Relaxed structures: Co5Ni3Pt2

In Co5Ni3Pt2, every Pt atom was replaced by Fe, Ru or Pd. Each began in the structure of Co5Ni3Pt2, and the atoms and the lattice relaxed within its symmetry.

Co5Ni3Fe2 (Amm2), held on the lattice of Co5Ni3Pt2, spin-polarized, relaxed in PBEsol:
{"group": "Amm2", "cell": {"a": 4.079, "b": 2.579, "c": 21.894}, "sites": [["Co", "2a", 0, 0, 0.066], ["Co", "2a", 0, 0, 0.266], ["Co", "2a", 0, 0, 0.8656], ["Co", "2b", 0.5, 0, 0.5336], ["Co", "2b", 0.5, 0, 0.7349], ["Fe", "2b", 0.5, 0, 0.134], ["Fe", "2b", 0.5, 0, 0.3339], ["Ni", "2a", 0, 0, 0.4651], ["Ni", "2a", 0, 0, 0.666], ["Ni", "2b", 0.5, 0, 0.9349]]}
